Relaxed structures: RuAl

Superlattices of RuAl and CoAl were built with (001) interfaces. Each has n planes of Ru and then n of Co, and n was varied. Each stands free: its atoms and lattice relaxed, so the two kinds of layer share one in-plane lattice. The two pure crystals are given unstrained, in the same structure.

CoRuAl2 (P4/mmm), 1 + 1 superlattice, relaxed in PBEsol (our DFT code):
{"group": "P4/mmm", "cell": {"a": 2.914, "c": 5.793}, "sites": [["Al", "2g", 0, 0, 0.242], ["Co", "1c", 0.5, 0.5, 0], ["Ru", "1d", 0.5, 0.5, 0.5]]}

CoRuAl2 (P4/mmm), 1 + 1 superlattice, relaxed in LDA (VASP):
{"group": "P4/mmm", "cell": {"a": 2.891, "c": 5.755}, "sites": [["Al", "2g", 0, 0, 0.2409], ["Co", "1c", 0.5, 0.5, 0], ["Ru", "1d", 0.5, 0.5, 0.5]]}

CoRuAl2 (P4/mmm), 1 + 1 superlattice, relaxed in r2SCAN (our DFT code):
{"group": "P4/mmm", "cell": {"a": 2.917, "c": 5.804}, "sites": [["Al", "2g", 0, 0, 0.2428], ["Co", "1c", 0.5, 0.5, 0], ["Ru", "1d", 0.5, 0.5, 0.5]]}

CoRuAl2 (P4/mmm), 2 + 2 superlattice, relaxed in PBEsol (our DFT code):
{"group": "P4/mmm", "cell": {"a": 2.908, "c": 11.625}, "sites": [["Al", "1a", 0, 0, 0], ["Al", "1b", 0, 0, 0.5], ["Al", "2g", 0, 0, 0.2406], ["Co", "2h", 0.5, 0.5, 0.1181], ["Ru", "2h", 0.5, 0.5, 0.3683]]}

CoRuAl2 (P4/mmm), 2 + 2 superlattice, relaxed in LDA (VASP):
{"group": "P4/mmm", "cell": {"a": 2.886, "c": 11.549}, "sites": [["Al", "1a", 0, 0, 0], ["Al", "1b", 0, 0, 0.5], ["Al", "2g", 0, 0, 0.2398], ["Co", "2h", 0.5, 0.5, 0.1179], ["Ru", "2h", 0.5, 0.5, 0.368]]}
